Trigonal MgHfO3 from first principles

This crystal was built from MgTiO3 (R3m; itself made from BaTiO3 by substitution) by replacing Ti by Hf.

Method
Structure relaxed by PBE in the program VASP. Also run on that structure: G0W0@PBE (VASP). Relaxed separately: the machine-learned potential MACE-MPA-0 and r2SCAN (VASP).

Computing times, on virtual CPUs of a shared server
Method | k-points | One run
PBE (VASP) | 6×6×6 | 32 s on 1 CPU
r2SCAN (VASP) | 6×6×6 | 90 s on 1 CPU
HSE06 (VASP) | 4×4×4 | 2.2 min on 2 CPUs
G0W0@PBE (VASP) | 3×3×3 | 2.9 min on 6 CPUs
MACE-MPA-0 | n/a | under 1 s on 1 CPU
One run is the wall time to compute the 5-atom cell from scratch, at fixed geometry with those k-points, plus any analysis of its bands, orbitals and charges, which differs between methods.

A machine-learned potential finds that this structure, once disturbed, distorts and gains at least 318 meV per atom. The G0W0@PBE k-mesh misses a band edge, which was reached by a step of 0.20 eV along the PBE bands.

Structure
The crystal is trigonal (R3m). Its primitive cell in POSCAR format:
MgHfO3
1.0
2.8628 1.6529 2.4889
-2.8628 1.6529 2.4889
0 -3.3057 2.4889
O Mg Hf
3 1 1
Direct
0.4431 0.9753 0.4431
0.4431 0.4431 0.9753
0.9753 0.4431 0.4431
0.1151 0.1151 0.1151
0.4945 0.4945 0.4945

Hf has 6 O at 2.00 to 2.19 Å; Mg has 3 O at 2.01 Å.

Properties
Property | Method and value
Band gap (eV) | PBE gives 1.90, G0W0@PBE gives 3.23, r2SCAN gives 2.46
Formation energy (eV/atom) | PBE gives −2.888, MACE-MPA-0 gives −3.007
Volume per atom (Å³) | PBE gives 14.13, MACE-MPA-0 gives 14.13, r2SCAN gives 13.76
Mean static permittivity | PBE gives 18.5
Bulk modulus (GPa) | r2SCAN gives 133
Harmonic-mean electron mass (m_e) | PBE gives 0.401
Harmonic-mean hole mass (m_e) | PBE gives 1.73

In PBE the gap is indirect; the valence edge is mainly O p; the conduction edge is mainly Mg s and O s.

Stability
At 0 K, PBE finds it unstable, with imaginary vibration at the zone centre (down to 67i cm⁻¹).